Relaxed structures: MgLaAu2Zn2

In MgLaAu2Zn2, a fraction x of the Mg atoms was replaced by Li. Every composition used one cell of 12 atoms with 2 of these sites, and the atoms and the lattice relaxed.

MgLaAu2Zn2 (C2/m), relaxed in r2SCAN (our DFT code):
{"group": "C2/m", "cell": {"a": 7.786, "b": 4.491, "c": 7.022, "beta": 90.01}, "sites": [["Au", "4i", 0.1661, 0.5, 0.7101], ["La", "2a", 0, 0, 0], ["Mg", "2c", 0, 0, 0.5], ["Zn", "4i", 0.1671, 0.5, 0.3084]]}

MgLaAu2Zn2 (C2/m), relaxed in PBEsol (our DFT code):
{"group": "C2/m", "cell": {"a": 7.761, "b": 4.48, "c": 6.866, "beta": 90.09}, "sites": [["Au", "4i", 0.1663, 0.5, 0.289], ["La", "2a", 0, 0, 0], ["Mg", "2c", 0, 0, 0.5], ["Zn", "4i", 0.167, 0.5, 0.6971]]}

LiMgLa2Au4Zn4 (C2/m), relaxed in PBEsol (our DFT code):
{"group": "C2/m", "cell": {"a": 15.289, "b": 4.487, "c": 7.781, "beta": 118.87}, "sites": [["Au", "4i", 0.0982, 0, 0.7677], ["Au", "4i", 0.1152, 0.5, 0.2854], ["La", "4i", 0.2472, 0, 0.2336], ["Li", "2a", 0, 0, 0], ["Mg", "2d", 0, 0.5, 0.5], ["Zn", "4i", 0.0841, 0.5, 0.9267], ["Zn", "4i", 0.1062, 0, 0.4397]]}

LiMgLa2Au4Zn4 (C2/m), relaxed in vdW-DF3-opt1 (Quantum ESPRESSO):
{"group": "C2/m", "cell": {"a": 15.395, "b": 4.492, "c": 7.798, "beta": 119.13}, "sites": [["Au", "4i", 0.101, 0, 0.7696], ["Au", "4i", 0.1121, 0.5, 0.2818], ["La", "4i", 0.2476, 0, 0.2382], ["Li", "2a", 0, 0, 0], ["Mg", "2d", 0, 0.5, 0.5], ["Zn", "4i", 0.0886, 0.5, 0.929], ["Zn", "4i", 0.1036, 0, 0.4365]]}

LiMgLa2Au4Zn4 (C2/m), relaxed in HSE06 (our DFT code):
{"group": "C2/m", "cell": {"a": 15.464, "b": 4.551, "c": 7.897, "beta": 118.4}, "sites": [["Au", "4i", 0.0983, 0, 0.7681], ["Au", "4i", 0.1155, 0.5, 0.2868], ["La", "4i", 0.2473, 0, 0.2334], ["Li", "2a", 0, 0, 0], ["Mg", "2d", 0, 0.5, 0.5], ["Zn", "4i", 0.0829, 0.5, 0.927], ["Zn", "4i", 0.1052, 0, 0.4392]]}

LiLaAu2Zn2 (C2/m), relaxed in PBEsol (our DFT code):
{"group": "C2/m", "cell": {"a": 7.762, "b": 4.481, "c": 6.637, "beta": 90.12}, "sites": [["Au", "4i", 0.1673, 0.5, 0.2848], ["La", "2a", 0, 0, 0], ["Li", "2c", 0, 0, 0.5], ["Zn", "4i", 0.166, 0.5, 0.6827]]}

LiLaAu2Zn2 (C2/m), relaxed in HSE06 (our DFT code):
{"group": "C2/m", "cell": {"a": 7.875, "b": 4.552, "c": 6.743, "beta": 90.14}, "sites": [["Au", "4i", 0.1675, 0.5, 0.2838], ["La", "2a", 0, 0, 0], ["Li", "2c", 0, 0, 0.5], ["Zn", "4i", 0.1661, 0.5, 0.6802]]}
